Relaxed structures: FeZn2Al6

One point defect at a time was put into FeZn2Al6: Zn-on-Al antisite (13-fold site); Zn vacancy. The perfect cell has 27 atoms. Its lattice was held, and the atoms relaxed.

FeZn2Al6 (P-62m), relaxed in BEEF-vdW (VASP):
{"group": "P-62m", "cell": {"a": 7.164, "c": 3.065}, "sites": [["Al", "3f", 0, 0.6374, 0], ["Al", "3g", 0, 0.268, 0.5], ["Fe", "1a", 0, 0, 0], ["Zn", "2d", "1/3", "2/3", 0.5]]}

A neutral Zn-on-Al antisite (13-fold site) in FeZn2Al6 (P-62m), 27-atom cell, relaxed in r2SCAN (our DFT code):
{"group": "Amm2", "cell": {"a": 9.048, "b": 12.278, "c": 7.089}, "sites": [["Al", "2b", 0.5, 0, 0.7333], ["Al", "4c", 0.1676, 0, 0.7284], ["Al", "4c", 0.3323, 0, 0.3644], ["Al", "4d", 0, 0.1815, 0.8169], ["Al", "4e", 0.5, 0.1335, 0.1346], ["Al", "8f", 0.1632, 0.1323, 0.1349], ["Al", "8f", 0.3322, 0.1818, 0.8199], ["Fe", "2a", 0, 0, 0.9909], ["Fe", "4c", 0.3325, 0, 0.0005], ["Zn", "2a", 0, 0, 0.3634], ["Zn", "4e", 0.5, 0.1667, 0.5008], ["Zn", "8f", 0.1673, 0.1678, 0.5005]]}

A neutral Zn-on-Al antisite (13-fold site) in FeZn2Al6 (P-62m), 27-atom cell, relaxed in PBEsol (our DFT code):
{"group": "Amm2", "cell": {"a": 9.129, "b": 12.252, "c": 7.074}, "sites": [["Al", "2b", 0.5, 0, 0.7342], ["Al", "4c", 0.1673, 0, 0.7287], ["Al", "4c", 0.3321, 0, 0.3656], ["Al", "4d", 0, 0.1817, 0.8167], ["Al", "4e", 0.5, 0.133, 0.1342], ["Al", "8f", 0.163, 0.1316, 0.1347], ["Al", "8f", 0.3322, 0.1823, 0.8193], ["Fe", "2a", 0, 0, 0.9907], ["Fe", "4c", 0.3322, 0, 0.0004], ["Zn", "2a", 0, 0, 0.3647], ["Zn", "4e", 0.5, 0.1667, 0.5009], ["Zn", "8f", 0.1664, 0.1678, 0.5003]]}

A neutral Zn-on-Al antisite (13-fold site) in FeZn2Al6 (P-62m), 27-atom cell, relaxed in BEEF-vdW (VASP):
{"group": "Amm2", "cell": {"a": 9.194, "b": 12.409, "c": 7.164}, "sites": [["Al", "2b", 0.5, 0, 0.2664], ["Al", "4c", 0.168, 0, 0.2715], ["Al", "4c", 0.3326, 0, 0.6362], ["Al", "4d", 0, 0.1813, 0.1834], ["Al", "4e", 0.5, 0.1333, 0.8652], ["Al", "8f", 0.1632, 0.1324, 0.8657], ["Al", "8f", 0.3329, 0.1813, 0.1796], ["Fe", "2a", 0, 0, 0.0097], ["Fe", "4c", 0.3323, 0, 0.9992], ["Zn", "2a", 0, 0, 0.6357], ["Zn", "4e", 0.5, 0.1668, 0.4988], ["Zn", "8f", 0.1685, 0.1681, 0.4995]]}

A neutral Zn vacancy in FeZn2Al6 (P-62m), 27-atom cell, relaxed in r2SCAN (our DFT code):
{"group": "P-6", "cell": {"a": 7.089, "c": 9.048}, "sites": [["Al", "3j", 0.0032, 0.7257, 0], ["Al", "3k", 0.3639, 0.0035, 0.5], ["Al", "6l", 0.0068, 0.372, 0.1636], ["Al", "6l", 0.2685, 0.2675, 0.3293], ["Fe", "1b", 0, 0, 0.5], ["Fe", "2g", 0, 0, 0.1627], ["Zn", "1e", "2/3", "1/3", 0], ["Zn", "2h", "1/3", "2/3", 0.3425], ["Zn", "2i", "2/3", "1/3", 0.3312]]}

A neutral Zn vacancy in FeZn2Al6 (P-62m), 27-atom cell, relaxed in PBEsol (our DFT code):
{"group": "P-6", "cell": {"a": 7.074, "c": 9.129}, "sites": [["Al", "3j", 0.0032, 0.7262, 0], ["Al", "3k", 0.3655, 0.0036, 0.5], ["Al", "6l", 0.0083, 0.374, 0.1638], ["Al", "6l", 0.2674, 0.2658, 0.3297], ["Fe", "1b", 0, 0, 0.5], ["Fe", "2g", 0, 0, 0.162], ["Zn", "1e", "2/3", "1/3", 0], ["Zn", "2h", "1/3", "2/3", 0.3424], ["Zn", "2i", "2/3", "1/3", 0.3306]]}

A neutral Zn vacancy in FeZn2Al6 (P-62m), 27-atom cell, relaxed in BEEF-vdW (VASP):
{"group": "P-6", "cell": {"a": 7.164, "c": 9.194}, "sites": [["Al", "3j", 0.0054, 0.7239, 0], ["Al", "3k", 0.3628, 0.002, 0.5], ["Al", "6l", 0.0084, 0.3722, 0.1623], ["Al", "6l", 0.268, 0.2661, 0.3293], ["Fe", "1b", 0, 0, 0.5], ["Fe", "2g", 0, 0, 0.1613], ["Zn", "1e", "2/3", "1/3", 0], ["Zn", "2h", "1/3", "2/3", 0.3399], ["Zn", "2i", "2/3", "1/3", 0.3318]]}
